Sn3Ge4C3 (Cm)

Sn3Ge4C3 was modelled from Sn3Ge4Si3 (Cm; itself made from Ge by substitution) by replacing Si by C.

PBE: plane-wave DFT (GPAW), gave the structure
MACE-MPA-0: machine-learned potential, relaxed for itself

Computing times, on virtual CPUs of a shared server
Method | k-points | One run
PBE (GPAW) | 8×8×8 | 6.3 min on 8 CPUs
LAK (VASP) | 8×8×8 | not given
MACE-MPA-0 | n/a | under 1 s on 1 CPU
One run is the wall time to compute the 10-atom cell from scratch, at fixed geometry with those k-points, plus any analysis of its bands, orbitals and charges, which differs between methods.

The density of states is a broadened average over interpolated bands, and can be 20% or more from the value at the Fermi level itself. The orbitals' densities at the program's own Fermi level add up to more than the PBE density of states. Two such values in three are over 10% too low, and some by half. The formation energy's elemental references include diamond-cubic C.

The crystal is monoclinic, Cm (No. 8), with a = 12.471 Å, b = 3.751 Å, c = 9.282 Å, β = 118.8°. Its sites are C 2a (0.1868, 0, 0.791), 2a (0.8011, 0, 0.199), 2a (0.4038, 0, 0.602); Ge 2a (0.9870, 0, 0.962), 2a (0.6185, 0, 0.439), 2a (0.2352, 0, 0.603), 2a (0.9994, 0, 0.708); Sn 2a (0.6140, 0, 0.159), 2a (0.7706, 0, 0.941), 2a (0.3835, 0, 0.346).

At 0 K, MACE-MPA-0 finds no imaginary vibration in a supercell of 40 atoms. In PBE it is unstable against its elements.

Method | Formation energy (eV/atom) | Volume per atom (Å³) | Bulk modulus (GPa) | Density of states within 0.4 eV of E_F (states/eV per atom)
PBE | 0.613 | 19.01 | n/a | 0.09
MACE-MPA-0 | 0.571 | 18.60 | 99 | n/a

It has no band gap in PBE.